Relaxed structures: Nb2SiC

In Nb2SiC, every Nb atom was replaced by Zr or Ta. Each began in the structure of Nb2SiC, and the atoms and the lattice relaxed within its symmetry.

Zr2SiC (P63/mmc), held on the lattice of Nb2SiC, relaxed in r2SCAN (VASP):
{"group": "P6_3/mmc", "cell": {"a": 3.227, "c": 12.331}, "sites": [["C", "2a", 0, 0, 0], ["Si", "2c", "1/3", "2/3", 0.25], ["Zr", "4f", "1/3", "2/3", 0.5998]]}

Zr2SiC (P63/mmc), held on the lattice of Nb2SiC, relaxed in PBEsol (Quantum ESPRESSO):
{"group": "P6_3/mmc", "cell": {"a": 3.187, "c": 12.38}, "sites": [["C", "2a", 0, 0, 0], ["Si", "2c", "1/3", "2/3", 0.25], ["Zr", "4f", "1/3", "2/3", 0.5991]]}
